Cd6SnSe7 (I4/mmm)

This crystal was derived from Pb6SnSe7 (I4/mmm; itself made from PbSe by substitution) by replacing Pb by Cd.

Method
PBE: plane-wave DFT, gave the structure
PET-OMat-S: machine-learned potential, relaxed for itself

Computing times, on virtual CPUs of a shared Intel Xeon (Granite Rapids) server
Method | k-points | One run
PBE | 8×8×8 | 4 min on 2 CPUs
r2SCAN+SOC | 8×8×8 | 11 min on 12 CPUs
HSE06 | 5×5×5 | 3.1 min on 16 CPUs
PET-OMat-S | n/a | under 1 s on 1 CPU
One run is the wall time to compute the 14-atom cell from scratch, at fixed geometry with those k-points, plus any analysis of its bands, orbitals and charges, which differs between methods.

The density of states is a broadened average over interpolated bands, and can be 20% or more from the value at the Fermi level itself. The orbitals' densities at the program's own Fermi level add up to more than the PBE density of states. Two such values in three are over 10% too low, and some by half.

Properties
Property | Method and value
Formation energy (eV/atom) | PBE gives −0.477, PET-OMat-S gives −0.473
Volume per atom (Å³) | PBE gives 24.15, PET-OMat-S gives 24.28
Bulk modulus (GPa) | PET-OMat-S gives 56
Density of states within 0.4 eV of E_F (states/eV per atom) | PBE gives 0.14

It has no band gap in PBE, and the states at the Fermi level are mainly Se p and Cd s.

Stability
At 0 K, PET-OMat-S finds it unstable, with imaginary vibration in a supercell of 56 atoms (down to 39i cm⁻¹).

Structure
The crystal is tetragonal (I4/mmm). Its primitive cell in extended XYZ format, in Å:
14
Lattice="0 0 -4.0904 0 -4.0904 0 -20.2088 2.0452 -2.0452" pbc="T T T"
Se -8.66 0 -4.09
Se -11.549 -2.045 -2.045
Se -14.42 0 -4.09
Se -17.267 -2.045 -2.045
Se 0 -2.045 -2.045
Se -2.942 0 -4.09
Se -5.789 -2.045 -2.045
Sn 0 0 0
Cd -5.835 0 -4.09
Cd -8.679 -2.045 -2.045
Cd -11.53 0 -4.09
Cd -14.374 -2.045 -2.045
Cd -17.223 0 -4.09
Cd -2.985 -2.045 -2.045